Relaxed structures: La2PbTiO6

In La2PbTiO6, every Ti atom was replaced by Zr, Sn or Hf. Each began in the structure of La2PbTiO6, and the atoms and the lattice relaxed within its symmetry.

La2PbSnO6 (R-3), relaxed in PBE (Quantum ESPRESSO):
{"group": "R-3", "cell": {"a": 6.221, "c": 14.809}, "sites": [["La", "6c", 0, 0, 0.2225], ["O", "18f", 0.0098, 0.2731, 0.087], ["Pb", "3b", 0, 0, 0.5], ["Sn", "3a", 0, 0, 0]]}

La2PbSnO6 (R-3), held on the lattice of La2PbTiO6, relaxed in PBE (Quantum ESPRESSO):
{"group": "R-3", "cell": {"a": 6.129, "c": 14.18}, "sites": [["La", "6c", 0, 0, 0.2305], ["O", "18f", 0.0161, 0.2797, 0.0865], ["Pb", "3b", 0, 0, 0.5], ["Sn", "3a", 0, 0, 0]]}
